Relaxed structures: SnSiO4

The amount of F in strained SnSiO4 was varied, by putting it in place of one O atom (next to 2 Si) in cells of 24, 12 and 6 atoms. In each cell the atoms and the lattice normal to the strained plane relaxed.

F substituting for O (next to 2 Si) in SnSiO4 (Cmmm), under +1% of biaxial strain in the (001) plane ({001} on the underlying tetragonal axes), 6.25% F, relaxed in PBEsol (GPAW):
24
Lattice="4.4244 4.5384 0 4.6552 -4.5383 0.1356 -4.6296 0.0875 -6.1939" pbc="T T T"
Sn -0.195 4.612 -6.174
Sn -0.25 0.239 -6.106
O 1.324 3.131 -6.099
O -1.636 1.591 -5.8
Si 2.158 2.318 -4.701
O -0.932 -0.981 -4.627
O 0.953 0.952 -4.627
O 0.987 -3.372 -4.426
O 3.392 -0.905 -4.426
Si 2.449 -2.392 -4.171
O 1.278 3.176 -3.278
O 2.935 1.56 -3.217
Sn 0.075 -0.077 -3.049
Sn 4.417 0.115 -2.986
O 3.201 -3.125 -2.786
O 1.545 -1.51 -2.845
Si 2.055 2.418 -1.928
O 1.074 1.022 -1.599
O 3.426 3.435 -1.599
Si 2.322 -2.268 -1.366
O 3.524 -0.903 -1.428
O 5.412 1.034 -1.428
F 5.924 -1.354 -0.412
O 3.15 -3.075 0.039

F substituting for O (next to 2 Si) in SnSiO4 (Cmmm), under +1% of biaxial strain in the (001) plane ({001} on the underlying tetragonal axes), 12.5% F, relaxed in PBEsol (GPAW):
12
Lattice="4.5179 0.0214 3.0466 -0.1373 4.5597 3.1107 -4.5617 0.0213 3.1107" pbc="T T T"
O 1.03 0.929 1.53
O -1.665 1.614 3.018
Sn -0.2 0.186 3.079
O 3.081 1.414 3.063
Si 2.283 2.191 4.406
O 0.886 1.172 4.64
O -1.048 3.497 4.641
Si -2.336 2.269 4.698
O -3.129 3.042 6.126
Sn -4.617 4.492 6.204
F 1.209 3.238 6.633
O -1.295 3.635 7.751

F substituting for O (next to 2 Si) in SnSiO4 (Cmmm), under +1% of biaxial strain in the (001) plane ({001} on the underlying tetragonal axes), 25% F, relaxed in PBEsol (GPAW):
6
Lattice="-0.0134 0.0131 3.208 4.5398 0.0001 -0.0189 -0.1154 4.5383 0.0189" pbc="T T T"
F 1.378 3.075 0.271
Si 2.372 2.106 1.392
O 1.033 1.081 1.595
O 3.362 3.47 1.595
O 3.003 1.491 3.098
Sn 4.49 0.041 3.167
